Relaxed structures: GaN

One point defect at a time was put into GaN: N vacancy; H interstitial. The perfect cell has 36 atoms. Its lattice was held, and the atoms relaxed.

A neutral H interstitial in GaN (P63mc), 36-atom cell, relaxed in PBE (VASP):
{"group": "R3m", "cell": {"a": 9.657, "c": 15.733}, "sites": [["Ga", "3a", 0, 0, 0.1103], ["Ga", "3a", 0, 0, 0.4419], ["Ga", "3a", 0, 0, 0.7407], ["Ga", "9b", 0.1034, 0.5517, 0.6144], ["Ga", "9b", 0.104, 0.552, 0.2707], ["Ga", "9b", 0.111, 0.2219, 0.2757], ["Ga", "18c", 0, 0.3324, 0.7758], ["H", "3a", 0, 0, 0.8577], ["N", "3a", 0, 0, 0.2356], ["N", "3a", 0, 0, 0.5696], ["N", "3a", 0, 0, 0.9231], ["N", "9b", 0.1048, 0.5524, 0.3964], ["N", "9b", 0.1092, 0.5546, 0.738], ["N", "9b", 0.1107, 0.5553, 0.0683], ["N", "18c", 0.003, 0.3337, 0.9006]]}
